Relaxed structures: ZnIn2SSe3

In ZnIn2SSe3, one Se atom in 15 (site 2 of 3) was replaced by Br, Sb or I. All runs used one cell of 35 atoms, in which the atoms and the lattice relaxed.

ZnIn2SSe3 (P1), relaxed in r2SCAN:
35
Lattice="2.7934 -8.4936 -5.7776 -8.5172 -2.7776 -5.7699 -2.7066 8.5964 -5.7503" pbc="T T T"
In -8.359 0.137 -14.363
Se -4.328 -1.389 -13.033
S -6.918 -4.173 -12.94
S -6.856 1.52 -12.93
Zn -5.658 -5.578 -11.543
In -8.424 -2.775 -11.519
In -2.737 -2.787 -11.518
Zn -5.596 0.114 -11.534
In -8.362 2.918 -11.509
Se -4.193 -10.082 -10.02
Se -7.134 -6.848 -10.012
Se -4.131 -4.39 -10.011
Se -7.072 -1.155 -10.003
Se -1.386 -1.167 -10.002
Se -9.755 1.315 -10.002
Se -4.069 1.303 -10.001
Se -7.01 4.538 -9.993
In -5.591 -2.766 -8.603
In 0.096 -2.778 -8.602
In -5.528 2.926 -8.594
Se -7.245 -4.281 -7.274
Se -1.559 -4.293 -7.273
Se -7.183 1.412 -7.265
Se -1.497 1.4 -7.264
S 1.537 -7.088 -7.179
S -4.088 -1.383 -7.171
S -4.025 4.309 -7.161
In 0.031 -5.69 -5.758
Zn -8.514 -2.778 -5.775
Zn -2.827 -2.789 -5.774
Zn -2.765 2.903 -5.765
In -5.593 0.014 -5.749
Se -1.3 -1.6 -4.242
Se -4.241 1.634 -4.234
In -2.76 0.023 -2.834

ZnIn2SSe3 (P1), relaxed in PBEsol:
35
Lattice="2.7606 -8.3885 -5.7085 -8.412 -2.7409 -5.7016 -2.6729 8.4954 -5.6884" pbc="T T T"
In -8.256 0.142 -14.2
Se -4.313 -1.397 -12.914
S -6.792 -4.088 -12.814
S -6.731 1.536 -12.807
Zn -5.586 -5.507 -11.408
In -8.319 -2.734 -11.385
In -2.702 -2.746 -11.385
Zn -5.525 0.117 -11.402
In -8.258 2.89 -11.379
Se -4.106 -9.997 -9.874
Se -7.077 -6.717 -9.865
Se -4.045 -4.373 -9.868
Se -7.015 -1.093 -9.858
Se -1.399 -1.104 -9.858
Se -9.601 1.263 -9.861
Se -3.984 1.251 -9.861
Se -6.954 4.531 -9.852
In -5.522 -2.729 -8.505
In 0.095 -2.741 -8.505
In -5.461 2.895 -8.498
Se -7.196 -4.257 -7.218
Se -1.579 -4.269 -7.218
Se -7.134 1.367 -7.212
Se -1.518 1.355 -7.212
S 1.559 -6.971 -7.119
S -3.997 -1.335 -7.112
S -3.936 4.289 -7.105
In 0.032 -5.617 -5.69
Zn -2.791 -2.754 -5.706
Zn -8.408 -2.743 -5.706
In -5.524 0.019 -5.683
Zn -2.73 2.87 -5.7
Se -1.25 -1.62 -4.166
Se -4.22 1.66 -4.156
In -2.727 0.024 -2.803

Br substituting for Se (site 2 of 3) in ZnIn2SSe3 (P1), 1 in 15, relaxed in r2SCAN:
35
Lattice="2.8412 -8.5748 -5.7937 -8.5554 -2.7696 -5.7844 -2.7489 8.6859 -5.7751" pbc="T T T"
In -8.375 0.177 -14.401
Se -4.335 -1.391 -13.074
S -6.834 1.528 -12.97
S -6.947 -4.179 -12.924
In -2.741 -2.81 -11.575
Zn -5.624 0.093 -11.557
In -8.385 2.929 -11.612
Zn -5.671 -5.612 -11.532
Se -4.185 -10.142 -10.06
Se -1.386 -1.133 -10.085
Se -9.816 1.363 -10.053
Se -7.125 -6.892 -10.002
Se -4.135 -4.382 -10.031
Se -7.121 -1.161 -10.037
Se -4.146 1.275 -9.983
Se -7.091 4.544 -10.022
In 0.243 -2.643 -8.789
In -5.626 -2.766 -8.64
In -5.571 2.952 -8.611
S 1.645 -7.205 -7.271
Se -7.244 -4.314 -7.303
Br -1.516 -4.116 -7.281
Se -1.502 1.436 -7.291
Se -7.264 1.481 -7.268
S -4.156 -1.338 -7.192
S -4.068 4.345 -7.182
Zn -8.511 -2.779 -5.84
In 0.054 0.005 -5.766
In -5.667 0.08 -5.763
Zn -2.804 2.926 -5.798
In 0.147 -5.88 -5.716
Zn -3.038 -2.65 -5.671
Se -1.333 -1.634 -4.267
Se -4.246 1.652 -4.237
In -2.772 0.012 -2.839

Br substituting for Se (site 2 of 3) in ZnIn2SSe3 (P1), 1 in 15, relaxed in PBEsol:
35
Lattice="2.7958 -8.4448 -5.7489 -8.4473 -2.7407 -5.7344 -2.7008 8.5511 -5.7237" pbc="T T T"
In -8.267 0.147 -14.281
Se -4.33 -1.415 -13.003
S -6.715 1.53 -12.906
S -6.803 -4.086 -12.832
In -2.713 -2.774 -11.478
Zn -5.563 0.083 -11.484
In -8.282 2.876 -11.517
Zn -5.588 -5.534 -11.445
In -8.385 -2.73 -11.449
Se -4.114 -10.046 -9.963
Se -1.41 -1.082 -9.972
Se -9.642 1.269 -9.956
Se -7.076 -6.754 -9.898
Se -4.043 -4.377 -9.914
Se -7.057 -1.094 -9.922
Se -4.064 1.216 -9.894
Se -7.045 4.511 -9.906
In 0.257 -2.611 -8.72
In -5.551 -2.734 -8.575
In -5.504 2.91 -8.536
Se -7.208 -4.276 -7.276
Se -1.523 1.37 -7.269
S 1.616 -7.035 -7.223
Br -1.467 -4.145 -7.163
S -4.043 -1.313 -7.159
Se -7.203 1.408 -7.239
S -3.972 4.308 -7.152
Zn -8.424 -2.745 -5.785
Zn -2.758 2.877 -5.76
In -5.581 0.058 -5.721
In 0.164 -5.803 -5.617
Zn -2.982 -2.626 -5.609
Se -1.28 -1.638 -4.192
Se -4.227 1.673 -4.191
In -2.757 0.017 -2.818

Sb substituting for Se (site 2 of 3) in ZnIn2SSe3 (P1), 1 in 15, spin-polarized, relaxed in r2SCAN:
35
Lattice="2.8919 -8.4913 -5.7481 -8.5203 -2.6964 -5.7142 -2.7358 8.6791 -5.8144" pbc="T T T"
In -8.317 0.278 -14.351
Se -4.246 -1.261 -13.038
S -6.875 -4.063 -12.887
S -6.782 1.649 -12.919
In -8.333 3.063 -11.551
Zn -5.623 -5.477 -11.491
In -2.646 -2.663 -11.531
Zn -5.542 0.213 -11.511
Se -1.238 -1.056 -10.069
Se -7.053 -6.802 -9.954
Se -4.064 -4.236 -9.986
Se -7.055 -1.055 -10.005
Se -9.695 1.464 -10.042
Se -4.071 -9.984 -9.94
Se -4.029 1.342 -9.935
Se -7.095 4.648 -9.909
In 0.18 -2.758 -8.682
In -5.569 -2.635 -8.582
In -5.523 3.01 -8.617
Sb -1.657 -4.292 -7.275
Se -7.173 -4.211 -7.263
Se -1.461 1.461 -7.306
S 1.698 -7.103 -7.15
Se -7.21 1.547 -7.243
S -4.033 4.385 -7.168
S -4.141 -1.227 -7.099
Zn -8.443 -2.717 -5.758
In 0.098 0.017 -5.794
Zn -2.727 2.974 -5.809
In 0.103 -5.786 -5.734
Zn -3.036 -2.687 -5.672
In -5.655 0.177 -5.691
Se -1.312 -1.587 -4.278
Se -4.173 1.732 -4.198
In -2.727 0.043 -2.82

Sb substituting for Se (site 2 of 3) in ZnIn2SSe3 (P1), 1 in 15, spin-polarized, relaxed in PBEsol:
35
Lattice="2.8511 -8.3665 -5.6588 -8.416 -2.6536 -5.638 -2.6997 8.5716 -5.755" pbc="T T T"
In -8.232 0.301 -14.173
Se -4.233 -1.258 -12.9
S -6.661 1.677 -12.782
S -6.757 -3.965 -12.747
In -8.316 -2.62 -11.358
In -2.61 -2.597 -11.371
Zn -5.469 0.232 -11.364
In -8.231 3.048 -11.401
Zn -5.57 -5.392 -11.34
Se -1.252 -0.975 -9.896
Se -9.536 1.427 -9.878
Se -3.989 -9.872 -9.763
Se -7.016 -6.65 -9.796
Se -3.988 -4.202 -9.83
Se -6.997 -0.973 -9.845
Se -3.936 1.305 -9.787
Se -7.027 4.651 -9.76
In 0.14 -2.729 -8.535
In -5.503 -2.577 -8.463
In -5.448 2.985 -8.514
Sb -1.747 -4.327 -7.275
Se -7.123 -4.175 -7.195
Se -1.492 1.423 -7.239
Se -7.152 1.504 -7.182
S 1.718 -6.964 -7.066
S -3.937 4.369 -7.101
S -4.037 -1.171 -7.023
In 0.073 -5.68 -5.68
Zn -8.338 -2.675 -5.674
Zn -2.686 2.954 -5.726
Zn -2.98 -2.664 -5.613
In -5.582 0.187 -5.609
Se -1.255 -1.611 -4.211
Se -4.141 1.769 -4.094
In -2.679 0.037 -2.779

I substituting for Se (site 2 of 3) in ZnIn2SSe3 (P1), 1 in 15, relaxed in r2SCAN:
35
Lattice="2.857 -8.569 -5.8466 -8.591 -2.7763 -5.8187 -2.7486 8.6735 -5.8106" pbc="T T T"
In -8.39 0.14 -14.493
Se -4.343 -1.378 -13.17
S -6.868 1.515 -13.072
S -6.96 -4.173 -12.996
In -2.742 -2.803 -11.667
Zn -5.654 0.083 -11.654
In -8.41 2.926 -11.703
Zn -5.677 -5.612 -11.632
Se -4.205 -10.142 -10.153
Se -1.358 -1.135 -10.179
Se -9.828 1.345 -10.162
Se -7.132 -6.901 -10.075
Se -4.156 -4.373 -10.12
Se -7.139 -1.157 -10.109
Se -4.178 1.262 -10.055
Se -7.148 4.532 -10.069
In 0.334 -2.611 -8.902
In -5.641 -2.759 -8.708
In -5.598 2.956 -8.66
Se -7.27 -4.303 -7.366
Se -1.496 1.429 -7.35
S 1.631 -7.175 -7.308
I -1.515 -4.295 -7.328
Se -7.287 1.472 -7.314
S -4.172 -1.351 -7.226
S -4.087 4.344 -7.233
Zn -8.541 -2.787 -5.888
Zn -2.803 2.928 -5.864
In 0.055 0.004 -5.799
In -5.692 0.071 -5.807
In 0.239 -5.968 -5.627
Zn -3.091 -2.625 -5.644
Se -1.355 -1.614 -4.275
Se -4.253 1.65 -4.307
In -2.803 0.034 -2.854

I substituting for Se (site 2 of 3) in ZnIn2SSe3 (P1), 1 in 15, relaxed in PBEsol:
35
Lattice="2.8168 -8.4545 -5.7752 -8.479 -2.7381 -5.7535 -2.7147 8.5598 -5.7453" pbc="T T T"
In -8.286 0.141 -14.329
Se -4.335 -1.395 -13.053
S -6.824 -4.075 -12.867
S -6.744 1.525 -12.947
In -8.304 2.893 -11.566
Zn -5.608 -5.539 -11.498
In -2.712 -2.763 -11.531
Zn -5.58 0.084 -11.523
Se -4.121 -10.052 -10.008
Se -4.074 -4.358 -9.976
Se -7.081 -1.089 -9.962
Se -1.387 -1.075 -10.028
Se -9.668 1.281 -10.015
Se -7.079 -6.762 -9.927
Se -4.089 1.202 -9.912
Se -7.096 4.518 -9.919
In 0.327 -2.571 -8.801
In -5.572 -2.721 -8.61
In -5.529 2.918 -8.565
Se -7.22 -4.277 -7.311
I -1.534 -4.259 -7.261
Se -7.235 1.419 -7.262
Se -1.521 1.377 -7.297
S 1.643 -7.045 -7.247
S -4.075 -1.306 -7.17
S -3.996 4.316 -7.177
Zn -8.437 -2.749 -5.819
Zn -2.765 2.89 -5.796
In 0.055 0.01 -5.731
In -5.617 0.067 -5.744
In 0.234 -5.876 -5.567
Zn -3.034 -2.597 -5.586
Se -1.3 -1.63 -4.197
Se -4.233 1.672 -4.23
In -2.769 0.034 -2.823
